Relaxed structures: MgB2C2

In MgB2C2, every Mg atom was replaced by Be or Ca. Each began in the structure of MgB2C2, and the atoms and the lattice relaxed within its symmetry.

MgB2C2 (Pnnm), relaxed in HSE06 (our DFT code):
{"group": "Pnnm", "cell": {"a": 4.607, "b": 7.223, "c": 2.759}, "sites": [["B", "4g", 0.1189, 0.7301, 0.5], ["C", "4g", 0.2121, 0.2209, 0.5], ["Mg", "2a", 0, 0, 0]]}

MgB2C2 (Pnnm), relaxed in PBEsol (Quantum ESPRESSO):
{"group": "Pnnm", "cell": {"a": 4.616, "b": 7.164, "c": 2.766}, "sites": [["B", "4g", 0.1151, 0.7294, 0.5], ["C", "4g", 0.2164, 0.2206, 0.5], ["Mg", "2a", 0, 0, 0]]}

MgB2C2 (Pnnm), relaxed in AM05 (VASP):
{"group": "Pnnm", "cell": {"a": 4.622, "b": 7.166, "c": 2.767}, "sites": [["B", "4g", 0.1171, 0.7299, 0.5], ["C", "4g", 0.2146, 0.2211, 0.5], ["Mg", "2a", 0, 0, 0]]}

MgB2C2 (Pnnm), relaxed in OFR2 (VASP):
{"group": "Pnnm", "cell": {"a": 4.636, "b": 7.141, "c": 2.777}, "sites": [["B", "4g", 0.1153, 0.7288, 0.5], ["C", "4g", 0.2158, 0.2201, 0.5], ["Mg", "2a", 0, 0, 0]]}

MgB2C2 (Pnnm), relaxed in revTPSS (VASP):
{"group": "Pnnm", "cell": {"a": 4.624, "b": 7.172, "c": 2.773}, "sites": [["B", "4g", 0.1119, 0.7289, 0.5], ["C", "4g", 0.2194, 0.2201, 0.5], ["Mg", "2a", 0, 0, 0]]}

MgB2C2 (Pnnm), relaxed in HISS (our DFT code):
{"group": "Pnnm", "cell": {"a": 4.582, "b": 7.215, "c": 2.747}, "sites": [["B", "4g", 0.1177, 0.7297, 0.5], ["C", "4g", 0.2129, 0.2199, 0.5], ["Mg", "2a", 0, 0, 0]]}

MgB2C2 (Pnnm), relaxed in LDA (CP2K):
{"group": "Pnnm", "cell": {"a": 4.587, "b": 7.168, "c": 2.75}, "sites": [["B", "4g", 0.1147, 0.7299, 0.5], ["C", "4g", 0.2168, 0.2221, 0.5], ["Mg", "2a", 0, 0, 0]]}

BeB2C2 (Pnnm), unstable to distortion according to a learned potential, relaxed in HSE06 (our DFT code):
{"group": "Pnnm", "cell": {"a": 4.607, "b": 6.033, "c": 2.675}, "sites": [["B", "4g", 0.1586, 0.7264, 0.5], ["Be", "2a", 0, 0, 0], ["C", "4g", 0.1706, 0.2217, 0.5]]}

BeB2C2 (Pnnm), unstable to distortion according to a learned potential, relaxed in PBEsol (Quantum ESPRESSO):
{"group": "Pnnm", "cell": {"a": 4.618, "b": 5.909, "c": 2.688}, "sites": [["B", "4g", 0.1521, 0.7248, 0.5], ["Be", "2a", 0, 0, 0], ["C", "4g", 0.1774, 0.2239, 0.5]]}

BeB2C2 (Pnnm), unstable to distortion according to a learned potential, relaxed in r2SCAN (our DFT code):
{"group": "Pnnm", "cell": {"a": 4.619, "b": 6.114, "c": 2.677}, "sites": [["B", "4g", 0.166, 0.7279, 0.5], ["Be", "2a", 0, 0, 0], ["C", "4g", 0.1633, 0.2199, 0.5]]}

BeB2C2 (Pnnm), unstable to distortion according to a learned potential, relaxed in AM05 (VASP):
{"group": "Pnnm", "cell": {"a": 4.622, "b": 5.897, "c": 2.691}, "sites": [["B", "4g", 0.1517, 0.7251, 0.5], ["Be", "2a", 0, 0, 0], ["C", "4g", 0.1781, 0.2247, 0.5]]}

BeB2C2 (Pnnm), unstable to distortion according to a learned potential, relaxed in OFR2 (VASP):
{"group": "Pnnm", "cell": {"a": 4.643, "b": 6.051, "c": 2.698}, "sites": [["B", "4g", 0.1588, 0.726, 0.5], ["Be", "2a", 0, 0, 0], ["C", "4g", 0.1706, 0.2228, 0.5]]}

BeB2C2 (Pnnm), unstable to distortion according to a learned potential, relaxed in revTPSS (VASP):
{"group": "Pnnm", "cell": {"a": 4.626, "b": 5.924, "c": 2.696}, "sites": [["B", "4g", 0.1481, 0.7245, 0.5], ["Be", "2a", 0, 0, 0], ["C", "4g", 0.1815, 0.225, 0.5]]}

BeB2C2 (Pnnm), unstable to distortion according to a learned potential, relaxed in HISS (our DFT code):
{"group": "Pnnm", "cell": {"a": 4.584, "b": 6.043, "c": 2.663}, "sites": [["B", "4g", 0.1576, 0.7262, 0.5], ["Be", "2a", 0, 0, 0], ["C", "4g", 0.1713, 0.2206, 0.5]]}

CaB2C2 (Pnnm), relaxed in PBEsol (Quantum ESPRESSO):
{"group": "Pnnm", "cell": {"a": 4.611, "b": 8.317, "c": 2.818}, "sites": [["B", "4g", 0.099, 0.7332, 0.5], ["C", "4g", 0.235, 0.226, 0.5], ["Ca", "2a", 0, 0, 0]]}

CaB2C2 (Pnnm), relaxed in r2SCAN (our DFT code):
{"group": "Pnnm", "cell": {"a": 4.624, "b": 8.41, "c": 2.821}, "sites": [["B", "4g", 0.0992, 0.7338, 0.5], ["C", "4g", 0.234, 0.2266, 0.5], ["Ca", "2a", 0, 0, 0]]}

CaB2C2 (Pnnm), relaxed in AM05 (VASP):
{"group": "Pnnm", "cell": {"a": 4.62, "b": 8.349, "c": 2.82}, "sites": [["B", "4g", 0.1017, 0.7338, 0.5], ["C", "4g", 0.2324, 0.2269, 0.5], ["Ca", "2a", 0, 0, 0]]}

CaB2C2 (Pnnm), relaxed in OFR2 (VASP):
{"group": "Pnnm", "cell": {"a": 4.634, "b": 8.338, "c": 2.837}, "sites": [["B", "4g", 0.0967, 0.7327, 0.5], ["C", "4g", 0.2366, 0.2251, 0.5], ["Ca", "2a", 0, 0, 0]]}

CaB2C2 (Pnnm), relaxed in revTPSS (VASP):
{"group": "Pnnm", "cell": {"a": 4.624, "b": 8.401, "c": 2.83}, "sites": [["B", "4g", 0.0963, 0.7334, 0.5], ["C", "4g", 0.2375, 0.2259, 0.5], ["Ca", "2a", 0, 0, 0]]}

CaB2C2 (Pnnm), relaxed in HISS (our DFT code):
{"group": "Pnnm", "cell": {"a": 4.598, "b": 8.408, "c": 2.805}, "sites": [["B", "4g", 0.1001, 0.7341, 0.5], ["C", "4g", 0.2323, 0.2268, 0.5], ["Ca", "2a", 0, 0, 0]]}

CaB2C2 (Pnnm), relaxed in LDA (CP2K):
{"group": "Pnnm", "cell": {"a": 4.573, "b": 8.244, "c": 2.797}, "sites": [["B", "4g", 0.0965, 0.7326, 0.5], ["C", "4g", 0.2377, 0.2263, 0.5], ["Ca", "2a", 0, 0, 0]]}
